LaFe3B (Imma)

The starting structure is that of LaNi3B (Imma), with Ni replaced by Fe.

VASP relaxed the atoms and the lattice in PBE, with PBE PAW potentials (B, Fe_pv, La), a 520 eV cutoff, Gaussian smearing of 0.1 eV and 6×6×6 k-points along the computed cell's own vectors. The spins are collinear and spin–orbit coupling is left out, so no moment has an orbital part. An atom's moment is the part within a sphere round it, so the atoms' moments needn't add up to the cell's. In a test, such moments on V to Ni lay typically 0.2 to 0.4 μB from measured ordered moments. In a test, a search of spin orders like the one below ended with antiparallel spins for three in four known antiferromagnets, and with parallel ones for seven in eight ferromagnets.

Computing times, on virtual CPUs of a shared server
Method | k-points | Work | Runs | Total CPU time
PBE (VASP) | 6×6×6 | 1 cell of 10 atoms, relaxed | 7 | 10 h
A total includes any relaxation, mostly from another method's geometry, and further runs for band edges, spin states, other properties or references, whose cells and meshes can differ.

The PBE formation energy is against the pure elements, each relaxed by the same method, and has no fitted corrections. In a test on known compounds, such values lay typically 0.05 eV per atom from measured enthalpies, and over 0.18 in one case of ten. It doesn't show whether the crystal is stable against other compounds.

The crystal is orthorhombic (Imma). Its 10-atom cell in fractional coordinates:
a, b, c = 6.071, 6.071, 6.071 Å; α, β, γ = 132.37°, 101.77°, 97.01°
B 0.3517 0.1017 0.25
B 0.6483 0.8983 0.75
Fe 0.3405 0.5 0.3405
Fe 0.6595 0.5 0.6595
Fe 0.6595 0 0.1595
Fe 0.3405 0 0.8405
Fe 0 0 0
Fe 0.5 0 0.5
La 0.8335 0.5835 0.25
La 0.1665 0.4165 0.75

Spin moments in μB, in the same order of atoms:
PBE: −0.12 −0.12 1.97 1.97 1.97 1.97 1.66 1.66 −0.18 −0.18

Property | Method and value
Net spin moment of the 10-atom cell | PBE gives 10.04 μB
Formation energy | PBE gives −0.109 eV/atom
Volume | PBE gives 15.11 Å³ per atom

In PBE the state given has parallel spins, and no gap or one of under 0.1 eV. Its spins started with sizes of 3 μB on Fe. The crystal was first relaxed from a start with parallel spins, and two other patterns of signs were then tried at that geometry. The first state is the one given. The nearest other had antiparallel spins that cancel, and lay 26 meV per atom of Fe above it. An order that wasn't tried may lie lower. The relaxation kept the symmetry of the atoms and their starting spins. Any distortions of under 0.02 Å were then averaged out.